Relaxed structures: NpB2

In NpB2, every Np atom was replaced by Y or Ta. Each began in the structure of NpB2, and the atoms and the lattice relaxed within its symmetry.

NpB2 (P6/mmm), spin-polarized, relaxed in AM05 (VASP):
{"group": "P6/mmm", "cell": {"a": 3.011, "c": 3.93}, "sites": [["B", "2d", "1/3", "2/3", 0.5], ["Np", "1a", 0, 0, 0]]}

NpB2 (P6/mmm), spin-polarized, relaxed in rMS-RPBEl (VASP):
{"group": "P6/mmm", "cell": {"a": 3.03, "c": 3.967}, "sites": [["B", "2d", "1/3", "2/3", 0.5], ["Np", "1a", 0, 0, 0]]}

NpB2 (P6/mmm), spin-polarized, relaxed in HSE06 (our DFT code):
{"group": "P6/mmm", "cell": {"a": 3.233, "c": 3.989}, "sites": [["B", "2d", "1/3", "2/3", 0.5], ["Np", "1a", 0, 0, 0]]}

TaB2 (P6/mmm), relaxed in rMS-RPBEl (VASP):
{"group": "P6/mmm", "cell": {"a": 3.093, "c": 3.32}, "sites": [["B", "2d", "1/3", "2/3", 0.5], ["Ta", "1a", 0, 0, 0]]}

YB2 (P6/mmm), held on the lattice of NpB2, relaxed in PBEsol (our DFT code):
{"group": "P6/mmm", "cell": {"a": 3.02, "c": 3.956}, "sites": [["B", "2d", "1/3", "2/3", 0.5], ["Y", "1a", 0, 0, 0]]}

YB2 (P6/mmm), held on the lattice of NpB2, relaxed in AM05 (VASP):
{"group": "P6/mmm", "cell": {"a": 3.01, "c": 3.931}, "sites": [["B", "2d", "1/3", "2/3", 0.5], ["Y", "1a", 0, 0, 0]]}

YB2 (P6/mmm), held on the lattice of NpB2, relaxed in rMS-RPBEl (VASP):
{"group": "P6/mmm", "cell": {"a": 3.03, "c": 3.967}, "sites": [["B", "2d", "1/3", "2/3", 0.5], ["Y", "1a", 0, 0, 0]]}

YB2 (P6/mmm), held on the lattice of NpB2, relaxed in r2SCAN (VASP):
{"group": "P6/mmm", "cell": {"a": 3.152, "c": 4.014}, "sites": [["B", "2d", "1/3", "2/3", 0.5], ["Y", "1a", 0, 0, 0]]}

YB2 (P6/mmm), held on the lattice of NpB2, relaxed in HSE06 (our DFT code):
{"group": "P6/mmm", "cell": {"a": 3.233, "c": 3.989}, "sites": [["B", "2d", "1/3", "2/3", 0.5], ["Y", "1a", 0, 0, 0]]}
